Relaxed structures: HgZnTe2

In HgZnTe2, every Zn atom was replaced by Mn or Cd. Each began in the structure of HgZnTe2, and the atoms and the lattice relaxed within its symmetry.

HgZnTe2 (P-4m2), relaxed in PBE (VASP):
{"group": "P-4m2", "cell": {"a": 4.523, "c": 6.457}, "sites": [["Hg", "1d", 0, 0, 0.5], ["Te", "2g", 0, 0.5, 0.7716], ["Zn", "1b", 0.5, 0.5, 0]]}

HgCdTe2 (P-4m2), held on the lattice of HgZnTe2, relaxed in PBE (VASP):
{"group": "P-4m2", "cell": {"a": 4.526, "c": 6.452}, "sites": [["Cd", "1b", 0.5, 0.5, 0], ["Hg", "1d", 0, 0, 0.5], ["Te", "2g", 0, 0.5, 0.7518]]}
